Relaxed structures: BPC2

The outermost plane of B on both faces of a (110) film of BPC2 was replaced by Al, Ga or In. The film has 32 atoms in its cell. They relaxed, at the in-plane lattice that an earlier step gave it.

A (110) film of BPC2, about 11 Å thick ({112} on the underlying tetragonal axes), relaxed in PBEsol (VASP):
32
Lattice="4.0103 0 0 0 5.7225 0 0 0 23.2688" pbc="T T F"
P 1.984 3.749 6.322
B 2.707 2 6.708
C 2.135 0.633 7.056
C 2.929 5.104 7.117
P 0.024 2.175 7.948
C 0.923 0.605 8.003
C 0.074 5.019 8.049
B 1.077 3.718 8.131
B 2.996 4.884 9.389
P 2.022 0.748 9.502
C 2.033 3.55 9.5
C 3.045 2.276 9.552
C 1.025 3.511 10.805
C 0.028 2.218 10.863
P 0.026 5.052 10.921
B 1.034 0.884 11.065
B 3.039 2.058 12.204
P 2.031 3.612 12.348
C 2.033 0.723 12.405
C 3.03 5.153 12.464
C 1.04 0.666 13.717
P 0.017 2.193 13.767
C 0.028 5.114 13.769
B 0.991 3.781 13.879
B 3.082 4.946 15.138
C 2.079 3.645 15.22
P 2.029 0.767 15.32
C 2.928 2.337 15.266
C 0.13 2.308 16.213
C 0.924 3.56 16.152
B 0.702 0.942 16.561
P 3.989 4.915 16.947

A (110) film of BPC2, about 11 Å thick ({112} on the underlying tetragonal axes), with Al for the outermost B, relaxed in PBEsol (VASP):
32
Lattice="4.0103 0 0 0 5.7225 0 0 0 23.6243" pbc="T T F"
Al 2.777 1.779 5.825
P 1.888 4.164 6.46
C 1.961 0.343 7.049
C 3.045 5.134 7.298
P 3.953 2.182 8.04
C 0.969 0.632 8.225
B 1.081 3.699 8.309
C 0.094 5.03 8.311
B 3.005 4.889 9.596
P 2.037 0.769 9.691
C 3.061 2.282 9.712
C 2.044 3.545 9.659
C 0.04 2.222 11.029
C 1.039 3.51 10.969
P 0.037 5.049 11.117
B 1.043 0.885 11.247
B 3.048 2.057 12.377
P 2.042 3.615 12.508
C 2.045 0.719 12.595
C 3.044 5.154 12.655
C 1.056 0.66 13.912
P 0.032 2.173 13.933
B 0.999 3.775 14.028
C 0.039 5.119 13.965
C 2.099 3.635 15.314
B 3.086 4.965 15.315
C 2.974 2.309 15.4
P 1.948 0.76 15.584
C 1.04 3.53 16.326
C 3.966 2.599 16.576
P 3.893 4.5 17.164
Al 0.771 1.163 17.799

A (110) film of BPC2, about 11 Å thick ({112} on the underlying tetragonal axes), with Ga for the outermost B, relaxed in PBEsol (VASP):
32
Lattice="4.0103 0 0 0 5.7225 0 0 0 23.6243" pbc="T T F"
Ga 2.842 1.721 5.606
P 1.872 4.138 6.489
C 1.967 0.289 7.046
C 3.021 5.104 7.356
P 3.942 2.182 8.02
C 0.969 0.633 8.21
B 1.079 3.683 8.326
C 0.101 5.023 8.322
B 2.995 4.888 9.604
P 2.033 0.772 9.686
C 3.062 2.28 9.71
C 2.04 3.54 9.668
C 0.036 2.221 11.03
C 1.036 3.509 10.973
P 0.036 5.05 11.116
B 1.04 0.887 11.245
B 3.045 2.055 12.379
P 2.041 3.614 12.508
C 2.041 0.72 12.594
C 3.041 5.155 12.652
C 1.057 0.661 13.914
P 0.028 2.169 13.938
B 0.99 3.776 14.02
C 0.035 5.124 13.956
C 2.107 3.641 15.303
B 3.084 4.981 15.299
C 2.974 2.309 15.414
P 1.937 0.76 15.604
C 1.016 3.56 16.268
C 3.972 2.653 16.578
P 3.878 4.527 17.135
Ga 0.837 1.221 18.019

A (110) film of BPC2, about 11 Å thick ({112} on the underlying tetragonal axes), with In for the outermost B, relaxed in PBEsol (VASP):
32
Lattice="4.0103 0 0 0 5.7225 0 0 0 23.6243" pbc="T T F"
In 2.98 1.719 5.318
P 1.857 4.111 6.531
C 1.951 0.26 7.039
C 3.023 5.118 7.347
P 3.934 2.186 8.023
C 0.963 0.635 8.205
B 1.07 3.676 8.333
C 0.093 5.028 8.323
B 2.986 4.889 9.604
P 2.024 0.773 9.685
C 3.051 2.28 9.712
C 2.031 3.54 9.674
C 0.026 2.221 11.032
C 1.026 3.509 10.975
P 0.027 5.05 11.115
B 1.03 0.887 11.244
B 3.035 2.055 12.381
P 2.032 3.614 12.51
C 2.031 0.72 12.593
C 3.031 5.155 12.649
C 1.046 0.662 13.912
P 0.019 2.169 13.94
B 0.981 3.775 14.021
C 0.026 5.124 13.951
C 2.098 3.637 15.301
B 3.075 4.988 15.291
C 2.968 2.307 15.419
P 1.929 0.755 15.602
C 1.018 3.546 16.277
C 3.956 2.682 16.585
P 3.862 4.553 17.094
In 0.975 1.223 18.306
